TiAu4Ag (C2/m)

This crystal was modelled from HfAu4Ag (C2/m) by replacing Hf by Ti.

Method
PBEsol: plane-wave DFT (our DFT code), gave the structure
SevenNet-0: machine-learned potential, relaxed for itself

Computing times, on virtual CPUs of a shared AMD EPYC server
Method | k-points | One run
PBEsol (our DFT code) | 8×8×7 | 45 s on 1 CPU
r2SCAN (our DFT code) | 8×8×7 | 61 s on 1 CPU
HSE06 (our DFT code) | 7×7×6 | 85 s on 4 CPUs
SevenNet-0 | n/a | under 1 s on 1 CPU
PBEsol+DMFT (w2dynamics) | 8×8×8 | not given
One run is the wall time to compute the 6-atom cell from scratch, at fixed geometry with those k-points, plus any analysis of its bands, orbitals and charges, which differs between methods. DMFT's k-points and times are for primitive cells, which can have fewer atoms, and one run covers its bands and all the iterations of its loop.

A machine-learned potential finds that this structure, once disturbed, distorts and gains at least 5 meV per atom. The plasma energy is the unscreened one, from the bands' slopes on the Fermi surface, which was sampled on a fine grid of its own, and not on the k-mesh. It is not the plasmon's energy, which is shifted by transitions between bands. Among metals that have been measured, Drude fits to optical data mostly come within 10% of such values for simple and noble metals. They are up to about 40% lower for transition metals and their compounds, and lower still for strongly correlated ones. The mean over directions is a root mean square. Spin-orbit coupling can matter with Au: in tests on metals with 5d elements, it lowered the plasma energy by 5% typically and 17% at most. The product ρλ of resistivity and mean free path follows from the Fermi surface alone, which was sampled on a fine grid of its own, and not on the k-mesh. It assumes one mean free path λ for all electrons, and gives neither ρ nor λ by itself. The smaller it is, the less resistivity a thin film's or wire's surfaces add. As a guide to real films it is rough: among metals that have been measured, fits to resistivity against thickness match it for some, and are larger for most, at times tenfold. The mean over directions is a harmonic one. Spin-orbit coupling can matter with Au: in tests on W and Pt, it raised ρλ by 10 to 25%.

Structure
data_TiAu4Ag
_symmetry_space_group_name_H-M 'C2/m'
_symmetry_Int_Tables_number 12
_cell_length_a 4.884
_cell_length_b 8.534
_cell_length_c 4.904
_cell_angle_alpha 90
_cell_angle_beta 101.53
_cell_angle_gamma 90
loop_
_atom_site_label
_atom_site_fract_x
_atom_site_fract_y
_atom_site_fract_z
Ag1 0 0.5 0.5
Ti1 0 0 0
Au1 0 0.3331 0
Au2 0 0.1621 0.5

Stability
At 0 K, PBEsol finds no imaginary vibration at the zone centre.

Properties
Property | Method and value
Formation energy (eV/atom) | PBEsol gives −0.227, SevenNet-0 gives −0.231
Volume per atom (Å³) | PBEsol gives 16.69, SevenNet-0 gives 17.72
Drude plasma energy (mean over directions), in eV | PBEsol gives 4.08
Resistivity times mean free path, ρλ (mean over directions), in 10⁻¹⁶ Ω m² | PBEsol gives 14.8

It has no band gap in PBEsol. It has none in HSE06 either. VdW-DF2 in the program VASP has no result, as it relaxes the crystal to another structure. Dynamical mean-field theory (PBEsol+DMFT in w2dynamics; U = 3.7 eV and J = 0.57 eV on Ti d) describes the paramagnet at 600 K. Such results depend on U and J. The paramagnet is a Fermi liquid. It has a mass enhancement of 1.2 and no large unscreened d moment.